Relaxed structures: SnGe2SiO8

One point defect at a time was put into SnGe2SiO8: O vacancy (next to 2 Ge and 1 Sn); Ge vacancy (site 1 of 2); Sn-on-Ge antisite (site 2 of 2). The perfect cell has 24 atoms. Its lattice was held, and the atoms relaxed.

A neutral O vacancy (next to 2 Ge and 1 Sn) in SnGe2SiO8 (Cmm2), 24-atom cell, relaxed in PBEsol (VASP):
23
Lattice="0 6.2411 0 -6.3549 0 0 3.1774 -3.1205 5.8579" pbc="T T T"
Ge -3.177 3.135 0.013
Ge 0 6.216 0.013
O 0 1.857 0.097
O 0 4.346 0.11
O -3.177 4.962 0.061
O -5.145 0.037 1.509
Ge -3.177 -0.044 1.465
O -1.21 0.037 1.509
O -4.378 3.051 1.507
O -1.977 3.051 1.507
Ge 0 3.081 1.541
O -3.177 -1.335 2.815
O -3.177 1.284 2.824
O 0 4.465 2.801
Si 0 0.073 2.876
O 0 1.865 2.938
Si -3.177 3.09 2.884
O -1.138 -0.046 4.307
O 1.138 -0.046 4.307
O -2.044 3.104 4.314
O 2.044 3.104 4.314
Sn -3.177 -0.017 4.373
Sn 0 3.411 4.54

A neutral Ge vacancy (site 1 of 2) in SnGe2SiO8 (Cmm2), 24-atom cell, spin-polarized, relaxed in PBEsol (VASP):
23
Lattice="0 6.2411 0 -6.3549 0 0 3.1774 -3.1205 5.8579" pbc="T T T"
Ge 0 0 0.001
Ge -3.177 3.121 0.012
O -3.177 1.353 0.107
O 0 1.89 0.053
O 0 4.352 0.053
O -3.177 4.888 0.107
Ge 0 3.121 1.479
O -5.256 0 1.551
O -1.099 0 1.551
O -4.408 3.121 1.561
O -1.947 3.121 1.561
O -3.177 -1.434 2.832
O -3.177 1.434 2.832
Si 0 0 2.936
O 0 1.827 2.862
Si -3.177 3.121 2.917
O 0 4.414 2.862
Sn -3.177 0 4.209
O -1.15 0 4.257
O 1.15 0 4.257
O -2.032 3.121 4.357
O 2.032 3.121 4.357
Sn 0 3.121 4.516

A neutral Sn-on-Ge antisite (site 2 of 2) in SnGe2SiO8 (Cmm2), 24-atom cell, relaxed in PBEsol (VASP):
24
Lattice="0 6.2411 0 -6.3549 0 0 3.1774 -3.1205 5.8579" pbc="T T T"
Sn 0 0 0.032
Ge -3.177 3.121 0.039
O -3.177 1.235 0.097
O 0 1.948 0.104
O 0 4.293 0.104
O -3.177 5.006 0.097
Ge -3.177 0 1.514
O -4.384 3.121 1.509
O -1.971 3.121 1.509
Ge 0 3.121 1.513
O -5.098 0 1.646
O -1.257 0 1.646
O -3.177 -1.32 2.835
O -3.177 1.32 2.835
O 0 1.805 2.837
Si -3.177 3.121 2.839
O 0 4.437 2.837
Si 0 0 2.935
O -2.012 3.121 4.2
O 2.012 3.121 4.2
Sn -3.177 0 4.346
O -1.131 0 4.345
O 1.131 0 4.345
Sn 0 3.121 4.358
